Tetragonal CaRhFeGe2 from first principles

CaRhFeGe2 was derived from CaIrFeGe2 (I-4m2) by replacing Ir by Cu, then replacing Cu by Rh.

We optimised the atoms and lattice with plane-wave PBEsol in GPAW, keeping the symmetry. We then ran TASK (VASP) on the result. For comparison we relaxed it with the machine-learned potential PET-OMat-S and r2SCAN (VASP).

Computing times, on virtual CPUs of a shared Intel Xeon server
Method | k-points | One run
PBEsol (GPAW) | 10×10×10 | 1.8 min on 8 CPUs
TASK (VASP) | 10×10×10 | not given
r2SCAN (VASP) | 10×10×10 | not given
PET-OMat-S | n/a | under 1 s on 1 CPU
PBEsol+DMFT (w2dynamics) | 12×12×12 | not given
One run is the wall time to compute the 5-atom cell from scratch, at fixed geometry with those k-points, plus any analysis of its bands, orbitals and charges, which differs between methods. DMFT's k-points and times are for primitive cells, which can have fewer atoms, and one run covers its bands and all the iterations of its loop.

TASK is a meta-GGA for band gaps, whose exchange depends strongly on the kinetic energy density, with LDA correlation. The density of states is a broadened average over interpolated bands, and can be 20% or more from the value at the Fermi level itself. The spins were started parallel, and another order may lie lower.

Property | Method and value
Formation energy (eV/atom) | PBEsol gives −0.571, PET-OMat-S gives −0.544
Spin moment per atom (μB) | PBEsol gives 0.11, TASK gives 0.53, r2SCAN gives 0.51
Volume per atom (Å³) | PBEsol gives 16.94, PET-OMat-S gives 17.49
Bulk modulus (GPa) | PET-OMat-S gives 105
Density of states at E_F (states/eV per atom) | PBEsol gives 0.63, TASK gives 0.80, r2SCAN gives 0.64

It has no band gap in PBEsol, and the states at the Fermi level are mainly Fe d. Dynamical mean-field theory (PBEsol+DMFT in w2dynamics; U = 6.6 eV and J = 0.82 eV on Fe d; U = 4.5 eV and J = 0.67 eV on Rh d) describes the paramagnet at 600 K. Such results depend on U and J. The paramagnet is a Fermi liquid. It has a mass enhancement of 1.6 and no large unscreened d moment.

At 0 K, PET-OMat-S finds no imaginary vibration in a supercell of 40 atoms.

The crystal is tetragonal (I-4m2). Its primitive cell in JSON:
{"lattice_angstrom": [[0.0, -4.079, 0.0], [-4.079, 0.0, 0.0], [2.0395, 2.0395, -5.0891]], "species": ["Ca", "Fe", "Ge", "Ge", "Rh"], "fractional": [[0.0, 0.0, 0.0], [0.25, 0.75, 0.5], [0.6292, 0.6292, 0.2584], [0.3708, 0.3708, 0.7416], [0.75, 0.25, 0.5]]}